Triclinic SrB2ZrS3O3 from first principles

This crystal was built from PbB2ZrO6 (R-3) by replacing 50% of the O by S in an ordered pattern, then replacing Pb by Sr.

How was it computed?
The geometry is from r2SCAN (500 eV cutoff). Values from the hybrid HSE06 and PBEsol follow a separate relaxation.

Computing times, on virtual CPUs of a shared AMD EPYC server
Method | k-points | One run
r2SCAN | 6×6×6 | 2.5 min on 1 CPU
PBEsol | 6×6×6 | 85 s on 1 CPU
r2SCAN+rVV10 | 6×6×6 | 61 s on 1 CPU
HSE06 | 3×3×3 | 65 s on 1 CPU
PBE0-1/3 | 3×3×3 | 62 s on 1 CPU
One run is the wall time to compute the 10-atom cell from scratch, at fixed geometry with those k-points, plus any analysis of its bands, orbitals and charges, which differs between methods. Semilocal runs correct the energies, forces and stresses of HSE06 and PBE0-1/3 for a coarse k-mesh, and a single run's time leaves them out.

The formation energy's elemental references include the S8 molecule. The HSE06 k-mesh is coarse, which can put its gap about 0.05 eV off.

Where are the atoms?
The crystal is triclinic, P1 (No. 1), with a = 5.517 Å, b = 5.565 Å, c = 6.986 Å, α = 113.3°, β = 90.6°, γ = 119.0°. Its sites are B (0.774, 0.557, 0.295), (0.236, 0.520, 0.706); S (0.088, 0.549, 0.235), (0.471, 0.178, 0.247), (0.311, 0.267, 0.778); O (0.959, 0.451, 0.686), (0.460, 0.768, 0.695), (0.750, 0.803, 0.341); Zr (0.570, 0.027, 0.527); Sr (0.880, 0.880, 0.990).

What does the calculation predict?
Method | Band gap (eV) | Formation energy (eV/atom) | Volume per atom (Å³) | Mean static permittivity
r2SCAN | 2.61 | −2.195 | 16.67 | 12.1
HSE06 | 3.35 | −2.092 | 16.74 | n/a
PBEsol | 2.28 | −2.017 | 16.24 | 12.8

In r2SCAN the gap is indirect; the valence edge is mainly S p; the conduction edge is mainly Zr d. PBE0-1/3 typically makes a semiconductor's gap 1.1 eV too wide. The hybrid PBE0-1/3 in a DFT program disagrees on the band gap, giving 4.74 eV.

What is known of its stability?
At 0 K, r2SCAN finds no imaginary vibration at the zone centre.